Relaxed structures: GaN

In GaN at 1.5 GPa, every N atom was replaced by P, As or Sb. Each began in the structure of GaN, and the atoms and the lattice relaxed at 1.5 GPa within its symmetry.

GaP (I4mm), at 1.5 GPa, relaxed in rVV10:
{"group": "I4mm", "cell": {"a": 3.471, "c": 6.173}, "sites": [["Ga", "2a", 0, 0, 0.0278], ["P", "2a", 0, 0, 0.6389]]}

GaAs (I4mm), at 1.5 GPa, relaxed in rVV10:
{"group": "I4mm", "cell": {"a": 3.632, "c": 6.442}, "sites": [["As", "2a", 0, 0, 0.6382], ["Ga", "2a", 0, 0, 0.0285]]}

GaSb (I4mm), at 1.5 GPa, relaxed in rVV10:
{"group": "I4mm", "cell": {"a": 3.895, "c": 6.927}, "sites": [["Ga", "2a", 0, 0, 0.0295], ["Sb", "2a", 0, 0, 0.6372]]}
